Relaxed structures: MgCd2Te3

In MgCd2Te3, every Cd atom was replaced by Zn or Hg. Each began in the structure of MgCd2Te3, and the atoms and the lattice relaxed within its symmetry.

MgCd2Te3 (P3m1), relaxed in r2SCAN (our DFT code):
{"group": "P3m1", "cell": {"a": 4.619, "c": 11.288}, "sites": [["Cd", "1b", "1/3", "2/3", 0.9979], ["Cd", "1c", "2/3", "1/3", 0.3344], ["Mg", "1a", 0, 0, 0.6684], ["Te", "1a", 0, 0, 0.4202], ["Te", "1b", "1/3", "2/3", 0.746], ["Te", "1c", "2/3", "1/3", 0.0832]]}

MgCd2Te3 (P3m1), relaxed in GAM (VASP):
{"group": "P3m1", "cell": {"a": 4.738, "c": 11.585}, "sites": [["Cd", "1b", "1/3", "2/3", 0.9966], ["Cd", "1c", "2/3", "1/3", 0.3353], ["Mg", "1a", 0, 0, 0.6683], ["Te", "1a", 0, 0, 0.4226], ["Te", "1b", "1/3", "2/3", 0.7437], ["Te", "1c", "2/3", "1/3", 0.0834]]}

MgCd2Te3 (P3m1), relaxed in HSE06 (VASP):
{"group": "P3m1", "cell": {"a": 4.619, "c": 11.291}, "sites": [["Cd", "1b", "1/3", "2/3", 0.9977], ["Cd", "1c", "2/3", "1/3", 0.3346], ["Mg", "1a", 0, 0, 0.6682], ["Te", "1a", 0, 0, 0.4205], ["Te", "1b", "1/3", "2/3", 0.7457], ["Te", "1c", "2/3", "1/3", 0.0832]]}

MgZn2Te3 (P3m1), relaxed in r2SCAN (our DFT code):
{"group": "P3m1", "cell": {"a": 4.395, "c": 10.847}, "sites": [["Mg", "1a", 0, 0, 0.6652], ["Te", "1a", 0, 0, 0.4068], ["Te", "1b", "1/3", "2/3", 0.7613], ["Te", "1c", "2/3", "1/3", 0.0835], ["Zn", "1b", "1/3", "2/3", 0.0058], ["Zn", "1c", "2/3", "1/3", 0.3274]]}

MgZn2Te3 (P3m1), relaxed in GAM (VASP):
{"group": "P3m1", "cell": {"a": 4.523, "c": 11.104}, "sites": [["Mg", "1a", 0, 0, 0.6667], ["Te", "1a", 0, 0, 0.4099], ["Te", "1b", "1/3", "2/3", 0.7574], ["Te", "1c", "2/3", "1/3", 0.0835], ["Zn", "1b", "1/3", "2/3", 0.0037], ["Zn", "1c", "2/3", "1/3", 0.3289]]}

MgHg2Te3 (P3m1), relaxed in r2SCAN (our DFT code):
{"group": "P3m1", "cell": {"a": 4.632, "c": 11.27}, "sites": [["Hg", "1b", "1/3", "2/3", 0.9982], ["Hg", "1c", "2/3", "1/3", 0.335], ["Mg", "1a", 0, 0, 0.6695], ["Te", "1a", 0, 0, 0.4201], ["Te", "1b", "1/3", "2/3", 0.7442], ["Te", "1c", "2/3", "1/3", 0.083]]}

MgHg2Te3 (P3m1), relaxed in GAM (VASP):
{"group": "P3m1", "cell": {"a": 4.77, "c": 11.625}, "sites": [["Hg", "1b", "1/3", "2/3", 0.9962], ["Hg", "1c", "2/3", "1/3", 0.3363], ["Mg", "1a", 0, 0, 0.6691], ["Te", "1a", 0, 0, 0.4233], ["Te", "1b", "1/3", "2/3", 0.7414], ["Te", "1c", "2/3", "1/3", 0.0837]]}

MgHg2Te3 (P3m1), relaxed in HSE06 (VASP):
{"group": "P3m1", "cell": {"a": 4.628, "c": 11.262}, "sites": [["Hg", "1b", "1/3", "2/3", 0.9982], ["Hg", "1c", "2/3", "1/3", 0.335], ["Mg", "1a", 0, 0, 0.6691], ["Te", "1a", 0, 0, 0.4199], ["Te", "1b", "1/3", "2/3", 0.7448], ["Te", "1c", "2/3", "1/3", 0.083]]}

MgZn2Te3 (P3m1), held on the lattice of MgCd2Te3, relaxed in r2SCAN (our DFT code):
{"group": "P3m1", "cell": {"a": 4.619, "c": 11.289}, "sites": [["Mg", "1a", 0, 0, 0.6678], ["Te", "1a", 0, 0, 0.4066], ["Te", "1b", "1/3", "2/3", 0.7607], ["Te", "1c", "2/3", "1/3", 0.0832], ["Zn", "1b", "1/3", "2/3", 0.005], ["Zn", "1c", "2/3", "1/3", 0.3267]]}

MgZn2Te3 (P3m1), held on the lattice of MgCd2Te3, relaxed in GAM (VASP):
{"group": "P3m1", "cell": {"a": 4.738, "c": 11.585}, "sites": [["Mg", "1a", 0, 0, 0.6686], ["Te", "1a", 0, 0, 0.4106], ["Te", "1b", "1/3", "2/3", 0.7565], ["Te", "1c", "2/3", "1/3", 0.0833], ["Zn", "1b", "1/3", "2/3", 0.0025], ["Zn", "1c", "2/3", "1/3", 0.3285]]}

MgZn2Te3 (P3m1), held on the lattice of MgCd2Te3, relaxed in HSE06 (VASP):
{"group": "P3m1", "cell": {"a": 4.619, "c": 11.29}, "sites": [["Mg", "1a", 0, 0, 0.6675], ["Te", "1a", 0, 0, 0.4077], ["Te", "1b", "1/3", "2/3", 0.7595], ["Te", "1c", "2/3", "1/3", 0.0832], ["Zn", "1b", "1/3", "2/3", 0.0045], ["Zn", "1c", "2/3", "1/3", 0.3276]]}
